Relaxed structures: Na2TlPS4

In Na2TlPS4, every S atom was replaced by O, Se or Te. Each began in the structure of Na2TlPS4, and the atoms and the lattice relaxed within its symmetry.

Na2TlPS4 (I-42m), relaxed in PBEsol (VASP):
{"group": "I-42m", "cell": {"a": 7.035, "c": 7.831}, "sites": [["Na", "4d", 0, 0.5, 0.25], ["P", "2b", 0, 0, 0.5], ["S", "8i", 0.1717, 0.1717, 0.3547], ["Tl", "2a", 0, 0, 0]]}

Na2TlPS4 (I-42m), relaxed in LDA (GPAW):
{"group": "I-42m", "cell": {"a": 6.928, "c": 7.646}, "sites": [["Na", "4d", 0, 0.5, 0.25], ["P", "2b", 0, 0, 0.5], ["S", "8i", 0.1747, 0.1747, 0.3529], ["Tl", "2a", 0, 0, 0]]}

Na2TlPS4 (I-42m), relaxed in optPBE-vdW (VASP):
{"group": "I-42m", "cell": {"a": 7.07, "c": 8.17}, "sites": [["Na", "4d", 0, 0.5, 0.25], ["P", "2b", 0, 0, 0.5], ["S", "8i", 0.1723, 0.1723, 0.3589], ["Tl", "2a", 0, 0, 0]]}

Na2TlPS4 (I-42m), relaxed in MS2 (GPAW):
{"group": "I-42m", "cell": {"a": 7.04, "c": 7.999}, "sites": [["Na", "4d", 0, 0.5, 0.25], ["P", "2b", 0, 0, 0.5], ["S", "8i", 0.1713, 0.1713, 0.3571], ["Tl", "2a", 0, 0, 0]]}

Na2TlPO4 (I-42m), relaxed in optPBE-vdW (VASP):
{"group": "I-42m", "cell": {"a": 5.661, "c": 7.48}, "sites": [["Na", "4d", 0, 0.5, 0.25], ["O", "8i", 0.1599, 0.1599, 0.3789], ["P", "2b", 0, 0, 0.5], ["Tl", "2a", 0, 0, 0]]}

Na2TlPSe4 (I-42m), unstable to distortion according to a learned potential, relaxed in PBEsol (VASP):
{"group": "I-42m", "cell": {"a": 7.425, "c": 7.95}, "sites": [["Na", "4d", 0, 0.5, 0.25], ["P", "2b", 0, 0, 0.5], ["Se", "8i", 0.1771, 0.1771, 0.3477], ["Tl", "2a", 0, 0, 0]]}

Na2TlPSe4 (I-42m), unstable to distortion according to a learned potential, relaxed in optPBE-vdW (VASP):
{"group": "I-42m", "cell": {"a": 7.48, "c": 8.348}, "sites": [["Na", "4d", 0, 0.5, 0.25], ["P", "2b", 0, 0, 0.5], ["Se", "8i", 0.1779, 0.1779, 0.352], ["Tl", "2a", 0, 0, 0]]}

Na2TlPTe4 (I-42m), unstable to distortion according to a learned potential, relaxed in PBEsol (VASP) (doubtful: it relaxed to a cell whose proportions differ from the given one's by over 8%):
{"group": "I-42m", "cell": {"a": 8.111, "c": 7.968}, "sites": [["Na", "4d", 0, 0.5, 0.25], ["P", "2b", 0, 0, 0.5], ["Te", "8i", 0.1823, 0.1823, 0.3346], ["Tl", "2a", 0, 0, 0]]}

Na2TlPTe4 (I-42m), unstable to distortion according to a learned potential, relaxed in r2SCAN (VASP) (doubtful: two programs disagree under PBEsol):
{"group": "I-42m", "cell": {"a": 8.09, "c": 8.514}, "sites": [["Na", "4d", 0, 0.5, 0.25], ["P", "2b", 0, 0, 0.5], ["Te", "8i", 0.1808, 0.1808, 0.3422], ["Tl", "2a", 0, 0, 0]]}

Na2TlPTe4 (I-42m), unstable to distortion according to a learned potential, relaxed in LDA (GPAW) (doubtful: it relaxed to a cell whose proportions differ from the given one's by over 8%):
{"group": "I-42m", "cell": {"a": 7.991, "c": 7.738}, "sites": [["Na", "4d", 0, 0.5, 0.25], ["P", "2b", 0, 0, 0.5], ["Te", "8i", 0.1843, 0.1843, 0.3316], ["Tl", "2a", 0, 0, 0]]}

Na2TlPTe4 (I-42m), unstable to distortion according to a learned potential, relaxed in optPBE-vdW (VASP):
{"group": "I-42m", "cell": {"a": 8.147, "c": 8.575}, "sites": [["Na", "4d", 0, 0.5, 0.25], ["P", "2b", 0, 0, 0.5], ["Te", "8i", 0.1832, 0.1832, 0.3423], ["Tl", "2a", 0, 0, 0]]}

Na2TlPTe4 (I-42m), unstable to distortion according to a learned potential, relaxed in MS2 (GPAW):
{"group": "I-42m", "cell": {"a": 8.098, "c": 8.276}, "sites": [["Na", "4d", 0, 0.5, 0.25], ["P", "2b", 0, 0, 0.5], ["Te", "8i", 0.1808, 0.1808, 0.3399], ["Tl", "2a", 0, 0, 0]]}

Na2TlPSe4 (I-42m), held on the lattice of Na2TlPS4, relaxed in HSE06 (VASP):
{"group": "I-42m", "cell": {"a": 7.055, "c": 8.143}, "sites": [["Na", "4d", 0, 0.5, 0.25], ["P", "2b", 0, 0, 0.5], ["Se", "8i", 0.1834, 0.1834, 0.3541], ["Tl", "2a", 0, 0, 0]]}

Na2TlPSe4 (I-42m), held on the lattice of Na2TlPS4, relaxed in PBEsol (VASP):
{"group": "I-42m", "cell": {"a": 7.035, "c": 7.831}, "sites": [["Na", "4d", 0, 0.5, 0.25], ["P", "2b", 0, 0, 0.5], ["Se", "8i", 0.1872, 0.1872, 0.3509], ["Tl", "2a", 0, 0, 0]]}

Na2TlPSe4 (I-42m), held on the lattice of Na2TlPS4, relaxed in r2SCAN (VASP):
{"group": "I-42m", "cell": {"a": 7.029, "c": 8.054}, "sites": [["Na", "4d", 0, 0.5, 0.25], ["P", "2b", 0, 0, 0.5], ["Se", "8i", 0.1853, 0.1853, 0.3535], ["Tl", "2a", 0, 0, 0]]}

Na2TlPSe4 (I-42m), held on the lattice of Na2TlPS4, relaxed in optPBE-vdW (VASP):
{"group": "I-42m", "cell": {"a": 7.069, "c": 8.171}, "sites": [["Na", "4d", 0, 0.5, 0.25], ["P", "2b", 0, 0, 0.5], ["Se", "8i", 0.1876, 0.1876, 0.3542], ["Tl", "2a", 0, 0, 0]]}
